Relaxed structures: MgZnO2

Films of MgZnO2 with (10-10) faces were cut to different thicknesses. Each has the bulk's composition, and bare surfaces. Indices refer to the conventional cell of the ordered crystal (R-3m). On the cubic axes of the simpler crystal in which Mg and Zn aren't told apart, (10-10) is of the type {211}. The in-plane lattice was held at the bulk's, and all atoms relaxed.

The (10-10) surface of MgZnO2 (R-3m), 3.5 Å film, relaxed in PBEsol (Quantum ESPRESSO):
16
Lattice="14.6149 0 0 0 3.0061 0 0 0 15.6042" pbc="T T F"
O 1.765 0 6.646
O 9.099 0 6.734
Zn 3.068 1.503 6.748
Mg 10.358 1.503 6.806
O 12.437 1.503 7.007
O 5.034 1.503 7.074
Zn 7.158 1.503 7.305
Mg 14.575 1.503 7.25
Zn 12.329 0 8.299
Mg 4.911 0 8.354
O 14.452 0 8.53
O 7.049 0 8.597
Mg 9.128 0 8.798
Zn 1.804 0 8.856
O 10.387 1.503 8.871
O 3.107 1.503 8.958

The (10-10) surface of MgZnO2 (R-3m), 4.3 Å film, relaxed in PBEsol (Quantum ESPRESSO):
20
Lattice="14.6149 0 0 0 3.0061 0 0 0 16.4722" pbc="T T F"
Zn 1.68 1.503 6.01
O 3.486 1.503 6.509
O 0.713 0 6.756
O 6.253 1.503 6.826
Mg 10.866 1.503 6.769
Mg 5.019 0 6.916
O 12.716 1.503 7.409
O 10.092 0 7.499
Zn 2.562 0 7.957
Mg 0 1.503 8.236
Zn 7.307 1.503 8.236
Zn 12.053 0 8.516
O 4.523 0 8.973
O 1.899 1.503 9.063
Mg 9.596 0 9.557
O 8.362 1.503 9.646
O 13.902 0 9.716
Mg 3.749 1.503 9.703
O 11.129 1.503 9.964
Zn 12.935 1.503 10.462

The (10-10) surface of MgZnO2 (R-3m), 5.2 Å film, relaxed in PBEsol (Quantum ESPRESSO):
24
Lattice="14.6149 0 0 0 3.0061 0 0 0 17.3403" pbc="T T F"
O 9.575 0 5.599
Mg 10.817 1.503 5.588
Zn 8.276 1.503 6.198
O 12.531 1.503 6.361
O 6.68 1.503 6.923
O 1.107 0 7.059
Zn 2.379 1.503 7.254
Mg 14.343 1.503 7.449
Mg 5.501 0 7.555
Zn 11.884 0 7.596
O 4.126 1.503 7.709
O 10.804 1.503 8.577
O 13.555 0 8.763
O 5.618 0 9.632
Zn 12.474 1.503 9.745
Mg 4.242 1.503 9.785
Mg 10.015 0 9.891
Zn 7.364 0 10.086
O 8.636 1.503 10.281
O 3.063 0 10.417
O 11.827 0 10.979
Zn 1.467 0 11.142
O 0.169 1.503 11.741
Mg 13.542 0 11.753
